Relaxed structures: In3AlP2Sb2

One point defect at a time was put into In3AlP2Sb2: Sb-on-Al antisite; P interstitial. The perfect cell has 32 atoms. Its lattice was held, and the atoms relaxed.

In3AlP2Sb2 (Cmm2), relaxed in HSE06:
{"group": "Cmm2", "cell": {"a": 8.6, "b": 8.675, "c": 6.131}, "sites": [["Al", "2b", 0, 0.5, 0.0319], ["In", "2a", 0, 0, 0.0174], ["In", "4c", 0.25, 0.25, 0.4742], ["P", "4d", 0.2408, 0.5, 0.2407], ["Sb", "4e", 0, 0.2619, 0.7605]]}

A neutral Sb-on-Al antisite in In3AlP2Sb2 (Cmm2), 32-atom cell, relaxed in HSE06:
{"group": "Fmm2", "cell": {"a": 17.2, "b": 17.35, "c": 12.261}, "sites": [["Al", "4a", 0, 0, 0.7392], ["Al", "8b", 0.25, 0.25, 0.2327], ["In", "8c", 0, 0.2468, 0.7417], ["In", "8d", 0.2363, 0, 0.7433], ["In", "16e", 0.1266, 0.1241, 0.5136], ["In", "16e", 0.1296, 0.1254, 0.0143], ["P", "8d", 0.1134, 0, 0.6286], ["P", "8d", 0.1452, 0, 0.1241], ["P", "16e", 0.1295, 0.2489, 0.63], ["Sb", "4a", 0, 0, 0.2179], ["Sb", "8c", 0, 0.1182, 0.8775], ["Sb", "8c", 0, 0.1224, 0.3726], ["Sb", "16e", 0.2493, 0.1317, 0.3675]]}

A neutral Sb-on-Al antisite in In3AlP2Sb2 (Cmm2), 32-atom cell, relaxed in PBEsol:
{"group": "Fmm2", "cell": {"a": 17.144, "b": 17.284, "c": 12.215}, "sites": [["Al", "4a", 0, 0, 0.7384], ["Al", "8b", 0.25, 0.25, 0.2314], ["In", "8c", 0, 0.2466, 0.7421], ["In", "8d", 0.2362, 0, 0.744], ["In", "16e", 0.1265, 0.1242, 0.5138], ["In", "16e", 0.1295, 0.1256, 0.0145], ["P", "8d", 0.1137, 0, 0.6283], ["P", "8d", 0.1449, 0, 0.1242], ["P", "16e", 0.1291, 0.2489, 0.6301], ["Sb", "4a", 0, 0, 0.2168], ["Sb", "8c", 0, 0.1178, 0.8778], ["Sb", "8c", 0, 0.1224, 0.3727], ["Sb", "16e", 0.2492, 0.1322, 0.3675]]}

A neutral Sb-on-Al antisite in In3AlP2Sb2 (Cmm2), 32-atom cell, relaxed in r2SCAN:
{"group": "Fmm2", "cell": {"a": 17.221, "b": 17.373, "c": 12.275}, "sites": [["Al", "4a", 0, 0, 0.7389], ["Al", "8b", 0.25, 0.25, 0.2325], ["In", "8c", 0, 0.2467, 0.7417], ["In", "8d", 0.2366, 0, 0.7435], ["In", "16e", 0.1266, 0.1241, 0.514], ["In", "16e", 0.1296, 0.1257, 0.014], ["P", "8d", 0.1134, 0, 0.6289], ["P", "8d", 0.1453, 0, 0.1232], ["P", "16e", 0.1297, 0.249, 0.6303], ["Sb", "4a", 0, 0, 0.2181], ["Sb", "8c", 0, 0.118, 0.8774], ["Sb", "8c", 0, 0.1227, 0.3731], ["Sb", "16e", 0.2491, 0.1319, 0.3673]]}

A neutral P interstitial in In3AlP2Sb2 (Cmm2), 32-atom cell, spin-polarized, relaxed in HSE06:
33
Lattice="0 8.6002 -6.1307 0 8.6002 6.1307 8.6751 0 6.1307" pbc="T T T"
In 2.038 6.377 -2.94
In 2.201 10.645 -2.85
P 0.052 2.45 -1.48
P 4.091 6.433 -1.419
P 4.345 10.603 -1.42
Al 4.347 8.531 -0.216
In 0.108 0.367 -0.065
Al 0.019 4.374 -0.103
In 0.044 8.423 0.019
Sb 6.473 8.464 1.382
Sb 2.028 12.843 1.404
Sb 2.376 8.594 1.482
Sb 6.614 12.764 1.53
Sb 2.054 4.266 1.612
In 6.61 6.346 3.187
In 2.566 6.464 3.226
In 6.483 10.556 3.221
In 2.216 10.747 3.23
In 6.509 2.052 3.348
In 6.156 14.87 3.253
P 0.391 7.229 4.224
P 8.666 10.49 4.636
P 8.666 6.333 4.697
P 4.572 6.48 4.746
P 4.353 10.607 4.695
P 7.798 14.445 5.18
Al 4.437 8.562 5.997
Al 8.582 12.407 5.99
In 4.371 4.223 6.061
In 4.288 12.815 6.093
Sb 2.34 8.546 7.617
Sb 6.45 8.489 7.736
Sb 6.557 12.71 7.679

A neutral P interstitial in In3AlP2Sb2 (Cmm2), 32-atom cell, spin-polarized, relaxed in PBEsol:
33
Lattice="0 8.5718 -6.1073 0 8.5718 6.1073 8.6418 0 6.1073" pbc="T T T"
In 2.013 6.348 -2.934
In 2.2 10.6 -2.842
P 0.059 2.463 -1.488
P 4.06 6.407 -1.42
P 4.327 10.583 -1.401
Al 4.337 8.499 -0.231
In 0.136 0.382 -0.083
Al 0.032 4.378 -0.111
In 0.059 8.408 0.037
Sb 6.467 8.405 1.348
Sb 2.004 12.8 1.383
Sb 2.388 8.554 1.492
Sb 6.616 12.707 1.535
Sb 2.046 4.253 1.615
In 6.573 6.317 3.178
In 6.45 10.486 3.193
In 2.213 10.716 3.213
In 6.483 2.044 3.349
In 2.518 6.435 3.255
In 6.14 14.802 3.257
P 0.318 7.226 4.169
P 8.633 10.433 4.593
P 8.623 6.335 4.681
P 4.55 6.458 4.737
P 4.34 10.587 4.676
P 7.723 14.426 5.238
Al 8.55 12.359 5.922
Al 4.436 8.543 5.96
In 4.365 4.222 6.061
In 4.277 12.784 6.076
Sb 2.352 8.507 7.582
Sb 6.552 12.662 7.642
Sb 6.429 8.455 7.719

A neutral P interstitial in In3AlP2Sb2 (Cmm2), 32-atom cell, spin-polarized, relaxed in r2SCAN:
33
Lattice="0 8.6106 -6.1373 0 8.6106 6.1373 8.6865 0 6.1373" pbc="T T T"
In 2.036 6.387 -2.946
In 2.201 10.658 -2.849
P 0.056 2.461 -1.48
P 4.085 6.443 -1.415
P 4.352 10.615 -1.421
Al 4.353 8.543 -0.22
In 0.114 0.369 -0.069
Al 0.019 4.383 -0.104
In 0.045 8.429 0.025
Sb 6.482 8.473 1.378
Sb 2.028 12.863 1.397
Sb 2.384 8.607 1.484
Sb 6.624 12.775 1.53
Sb 2.048 4.276 1.624
In 6.623 6.354 3.188
In 2.575 6.477 3.24
In 6.491 10.564 3.224
In 2.22 10.766 3.232
In 6.149 14.879 3.259
In 6.521 2.054 3.354
P 0.397 7.239 4.231
P 8.675 10.496 4.644
P 8.678 6.339 4.704
P 4.359 10.62 4.703
P 4.589 6.495 4.755
P 7.814 14.447 5.161
Al 4.447 8.575 6.002
Al 8.591 12.417 5.992
In 4.379 4.23 6.064
In 4.284 12.831 6.105
Sb 2.348 8.56 7.624
Sb 6.457 8.495 7.749
Sb 6.564 12.725 7.683
